Relaxed structures: TaMoSe4

In TaMoSe4, one Se atom in 16 (next to 3 Mo) was replaced by S, As or Bi. All runs used one cell of 24 atoms, in which the atoms and the lattice relaxed.

S substituting for Se (next to 3 Mo) in TaMoSe4 (P-6m2), 1 in 16, relaxed in PBE+D3(BJ) (GPAW):
{"group": "P3m1", "cell": {"a": 6.687, "c": 12.618}, "sites": [["Mo", "1b", "1/3", "2/3", 0.0015], ["Mo", "3d", 0.3293, 0.1647, 0.0017], ["S", "1a", 0, 0, 0.1196], ["Se", "1a", 0, 0, 0.8684], ["Se", "1b", "1/3", "2/3", 0.3644], ["Se", "1b", "1/3", "2/3", 0.635], ["Se", "3d", 0.3329, 0.1665, 0.364], ["Se", "3d", 0.3334, 0.1667, 0.6352], ["Se", "3d", 0.5, 0, 0.1321], ["Se", "3d", 0.5003, 0.0006, 0.8713], ["Ta", "1a", 0, 0, 0.4997], ["Ta", "3d", 0.5003, 0.0006, 0.4995]]}
